LuAsSe2Te2 (P-6m2)

This crystal was built from ScVSe2Te2 (P-6m2; itself made from MoSe2 by substitution) by replacing V by P, then replacing P by As, then replacing Sc by Lu.

How was it computed?
The geometry is from PBE+D3(BJ) (VASP, 450 eV cutoff) under symmetry constraints.

Computing times, on virtual CPUs of a shared server
Method | k-points | One run
PBE+D3(BJ) (VASP) | 12×12×3 | 4.6 min on 1 CPU
r2SCAN (VASP) | 12×12×3 | 11 min on 2 CPUs
One run is the wall time to compute the 6-atom cell from scratch, at fixed geometry with those k-points, plus any analysis of its bands, orbitals and charges, which differs between methods.

A machine-learned potential finds that this structure, once disturbed, distorts and gains at least 51 meV per atom. The density of states is a broadened average over interpolated bands, and can be 20% or more from the value at the Fermi level itself.

What does the calculation predict?
Method | Formation energy (eV/atom) | Volume per atom (Å³) | Density of states at E_F (states/eV per atom)
PBE+D3(BJ) | −0.527 | 26.04 | 0.74

It has no band gap in PBE+D3(BJ), and the states at the Fermi level are mainly Te p and Se p.

Where are the atoms?
The crystal is hexagonal (P-6m2). Its primitive cell in POSCAR format:
LuAsSe2Te2
1.0
3.8808 0 0
-1.9404 3.3609 0
0 0 11.9789
Lu As Se Te
1 1 2 2
Direct
0.6667 0.3333 0.5
0.3333 0.6667 0
0.3333 0.6667 0.6356
0.3333 0.6667 0.3644
0.6667 0.3333 0.1553
0.6667 0.3333 0.8447